Relaxed structures: Ni2GeO4

In Ni2GeO4, one O atom in 32 was replaced by P or Cl. All runs used one cell of 56 atoms, in which the atoms and the lattice relaxed.

P substituting for O in Ni2GeO4 (Fd-3m), 1 in 32, spin-polarized, relaxed in r2SCAN:
{"group": "R3m", "cell": {"a": 11.661, "c": 14.471}, "sites": [["Ge", "3a", 0, 0, 0.7474], ["Ge", "3a", 0, 0, 0.9832], ["Ge", "9b", 0.0013, 0.5006, 0.7518], ["Ge", "9b", 0.1679, 0.3359, 0.3346], ["Ni", "3a", 0, 0, 0.3761], ["Ni", "9b", 0.0834, 0.1668, 0.5413], ["Ni", "9b", 0.167, 0.334, 0.7071], ["Ni", "9b", 0.1776, 0.0888, 0.215], ["Ni", "18c", 0.0835, 0.4159, 0.5399], ["O", "3a", 0, 0, 0.6239], ["O", "9b", 0.0072, 0.5036, 0.6287], ["O", "9b", 0.0833, 0.1667, 0.7897], ["O", "9b", 0.0845, 0.1691, 0.2957], ["O", "9b", 0.1669, 0.3337, 0.4579], ["O", "9b", 0.1673, 0.0837, 0.459], ["O", "9b", 0.1708, 0.0854, 0.9497], ["O", "18c", 0.0006, 0.2497, 0.6248], ["O", "18c", 0.0821, 0.4138, 0.7924], ["P", "3a", 0, 0, 0.1348]]}

P substituting for O in Ni2GeO4 (Fd-3m), 1 in 32, spin-polarized, relaxed in PBEsol:
{"group": "R3m", "cell": {"a": 11.622, "c": 14.43}, "sites": [["Ge", "3a", 0, 0, 0.7476], ["Ge", "3a", 0, 0, 0.9834], ["Ge", "9b", 0.0009, 0.5005, 0.7513], ["Ge", "9b", 0.168, 0.3359, 0.3344], ["Ni", "3a", 0, 0, 0.3763], ["Ni", "9b", 0.0003, 0.5001, 0.3735], ["Ni", "9b", 0.0833, 0.1667, 0.5413], ["Ni", "9b", 0.1781, 0.089, 0.2144], ["Ni", "18c", 0.0835, 0.4159, 0.5398], ["O", "3a", 0, 0, 0.6227], ["O", "9b", 0.007, 0.5035, 0.6268], ["O", "9b", 0.0832, 0.1665, 0.2946], ["O", "9b", 0.0844, 0.1687, 0.7907], ["O", "9b", 0.1654, 0.0827, 0.4594], ["O", "9b", 0.1668, 0.3335, 0.4594], ["O", "9b", 0.173, 0.0865, 0.9506], ["O", "18c", 0.0025, 0.2508, 0.624], ["O", "18c", 0.086, 0.4152, 0.7928], ["P", "3a", 0, 0, 0.1409]]}

P substituting for O in Ni2GeO4 (Fd-3m), 1 in 32, spin-polarized, relaxed in r2SCAN+rVV10:
{"group": "R3m", "cell": {"a": 11.629, "c": 14.434}, "sites": [["Ge", "3a", 0, 0, 0.7474], ["Ge", "3a", 0, 0, 0.9831], ["Ge", "9b", 0.0014, 0.5007, 0.7518], ["Ge", "9b", 0.1679, 0.3359, 0.3346], ["Ni", "3a", 0, 0, 0.3761], ["Ni", "9b", 0.0834, 0.1668, 0.5413], ["Ni", "9b", 0.1671, 0.3342, 0.7071], ["Ni", "9b", 0.1777, 0.0889, 0.2151], ["Ni", "18c", 0.0835, 0.4159, 0.5399], ["O", "3a", 0, 0, 0.6238], ["O", "9b", 0.0075, 0.5038, 0.6287], ["O", "9b", 0.0834, 0.1669, 0.7897], ["O", "9b", 0.0844, 0.1688, 0.2956], ["O", "9b", 0.1668, 0.3337, 0.4581], ["O", "9b", 0.1671, 0.0836, 0.459], ["O", "9b", 0.1711, 0.0855, 0.9497], ["O", "18c", 0.0008, 0.2498, 0.6248], ["O", "18c", 0.0822, 0.4136, 0.7925], ["P", "3a", 0, 0, 0.1347]]}

Cl substituting for O in Ni2GeO4 (Fd-3m), 1 in 32, spin-polarized, relaxed in r2SCAN:
{"group": "R3m", "cell": {"a": 11.696, "c": 14.373}, "sites": [["Cl", "3a", 0, 0, 0.1162], ["Ge", "3a", 0, 0, 0.7523], ["Ge", "3a", 0, 0, 0.9406], ["Ge", "9b", 0.0015, 0.5007, 0.7526], ["Ge", "9b", 0.1671, 0.3342, 0.3346], ["Ni", "3a", 0, 0, 0.3775], ["Ni", "9b", 0.0829, 0.1657, 0.5433], ["Ni", "9b", 0.1671, 0.3342, 0.7088], ["Ni", "9b", 0.1751, 0.0875, 0.2163], ["Ni", "18c", 0.0812, 0.4129, 0.541], ["O", "3a", 0, 0, 0.6272], ["O", "9b", 0.0021, 0.501, 0.1252], ["O", "9b", 0.0042, 0.5021, 0.6283], ["O", "9b", 0.0835, 0.1669, 0.2941], ["O", "9b", 0.0856, 0.1711, 0.7898], ["O", "9b", 0.1673, 0.0836, 0.4597], ["O", "9b", 0.1775, 0.0887, 0.9546], ["O", "18c", 0.0831, 0.4159, 0.7938], ["O", "18c", 0.0842, 0.4169, 0.2926]]}

Cl substituting for O in Ni2GeO4 (Fd-3m), 1 in 32, spin-polarized, relaxed in PBEsol:
{"group": "R3m", "cell": {"a": 11.662, "c": 14.335}, "sites": [["Cl", "3a", 0, 0, 0.1173], ["Ge", "3a", 0, 0, 0.7489], ["Ge", "3a", 0, 0, 0.9499], ["Ge", "9b", 0.0013, 0.5006, 0.7523], ["Ge", "9b", 0.1671, 0.3342, 0.3344], ["Ni", "3a", 0, 0, 0.3768], ["Ni", "9b", 0.0007, 0.5004, 0.3762], ["Ni", "9b", 0.083, 0.1661, 0.5422], ["Ni", "9b", 0.175, 0.0875, 0.2157], ["Ni", "18c", 0.0815, 0.4129, 0.5411], ["O", "3a", 0, 0, 0.6235], ["O", "9b", 0.002, 0.501, 0.1265], ["O", "9b", 0.0049, 0.5024, 0.6264], ["O", "9b", 0.0826, 0.1651, 0.2932], ["O", "9b", 0.0842, 0.1684, 0.7932], ["O", "9b", 0.1652, 0.0826, 0.4597], ["O", "9b", 0.1792, 0.0896, 0.9536], ["O", "18c", 0.0017, 0.2497, 0.6257], ["O", "18c", 0.084, 0.4146, 0.7939]]}

Cl substituting for O in Ni2GeO4 (Fd-3m), 1 in 32, spin-polarized, relaxed in r2SCAN+rVV10:
{"group": "R3m", "cell": {"a": 11.664, "c": 14.335}, "sites": [["Cl", "3a", 0, 0, 0.116], ["Ge", "3a", 0, 0, 0.7524], ["Ge", "3a", 0, 0, 0.9404], ["Ge", "9b", 0.0015, 0.5008, 0.7526], ["Ge", "9b", 0.1671, 0.3342, 0.3347], ["Ni", "3a", 0, 0, 0.3775], ["Ni", "9b", 0.0829, 0.1657, 0.5433], ["Ni", "9b", 0.1671, 0.3342, 0.7089], ["Ni", "9b", 0.175, 0.0875, 0.2162], ["Ni", "18c", 0.0813, 0.413, 0.541], ["O", "3a", 0, 0, 0.6271], ["O", "9b", 0.0021, 0.501, 0.1254], ["O", "9b", 0.0044, 0.5022, 0.6281], ["O", "9b", 0.0834, 0.1667, 0.294], ["O", "9b", 0.0857, 0.1715, 0.7898], ["O", "9b", 0.1671, 0.0836, 0.4597], ["O", "9b", 0.1776, 0.0888, 0.9547], ["O", "18c", 0.0832, 0.4158, 0.7938], ["O", "18c", 0.0841, 0.417, 0.2926]]}
